Relaxed structures: Mo2S2SeTe

A uniaxial stress strained Mo2S2SeTe along [11-20]. Positive strain is tensile. The atoms and the rest of the lattice relaxed, so that the only stress is the imposed one.

Mo2S2SeTe (P3m1), -2% uniaxial strain along [11-20], relaxed in PBE+D3(BJ) (GPAW):
{"group": "Cm", "cell": {"a": 5.666, "b": 3.193, "c": 12.65, "beta": 90.01}, "sites": [["Mo", "2a", 0.0002, 0, 0.7606], ["Mo", "2a", 0.1661, 0.5, 0.2464], ["S", "2a", 0.498, 0.5, 0.1245], ["S", "2a", 0.4981, 0.5, 0.368], ["Se", "2a", 0.1689, 0.5, 0.8929], ["Te", "2a", 0.1686, 0.5, 0.6076]]}

Mo2S2SeTe (P3m1), -1% uniaxial strain along [11-20], relaxed in PBE+D3(BJ) (GPAW):
{"group": "Cm", "cell": {"a": 5.655, "b": 3.226, "c": 12.632, "beta": 90.01}, "sites": [["Mo", "2a", 0.0001, 0, 0.7606], ["Mo", "2a", 0.1664, 0.5, 0.2463], ["S", "2a", 0.499, 0.5, 0.1247], ["S", "2a", 0.4991, 0.5, 0.3679], ["Se", "2a", 0.1678, 0.5, 0.8928], ["Te", "2a", 0.1676, 0.5, 0.6078]]}

Mo2S2SeTe (P3m1), +1% uniaxial strain along [11-20], relaxed in PBE+D3(BJ) (GPAW):
{"group": "Cm", "cell": {"a": 5.631, "b": 3.291, "c": 12.594, "beta": 90.01}, "sites": [["Mo", "2a", 0.0001, 0, 0.7606], ["Mo", "2a", 0.333, 0, 0.2463], ["S", "2a", 0.499, 0.5, 0.1249], ["S", "2a", 0.4991, 0.5, 0.3676], ["Se", "2a", 0.3345, 0, 0.8924], ["Te", "2a", 0.3343, 0, 0.6083]]}

Mo2S2SeTe (P3m1), +2% uniaxial strain along [11-20], relaxed in PBE+D3(BJ) (GPAW):
{"group": "Cm", "cell": {"a": 5.619, "b": 3.323, "c": 12.574, "beta": 90.02}, "sites": [["Mo", "2a", 0.0002, 0, 0.7606], ["Mo", "2a", 0.3327, 0, 0.2463], ["S", "2a", 0.498, 0.5, 0.125], ["S", "2a", 0.4981, 0.5, 0.3674], ["Se", "2a", 0.3357, 0, 0.8922], ["Te", "2a", 0.3354, 0, 0.6085]]}

Mo2S2SeTe (P3m1), +2% uniaxial strain along [11-20], other dimensions held, relaxed in PBE+D3(BJ) (GPAW):
{"group": "Cm", "cell": {"a": 5.643, "b": 3.323, "c": 12.614, "beta": 90.0}, "sites": [["Mo", "2a", 0.0001, 0, 0.7605], ["Mo", "2a", 0.3329, 0, 0.2463], ["S", "2a", 0.4984, 0.5, 0.367], ["S", "2a", 0.4985, 0.5, 0.1255], ["Se", "2a", 0.3351, 0, 0.8916], ["Te", "2a", 0.335, 0, 0.609]]}
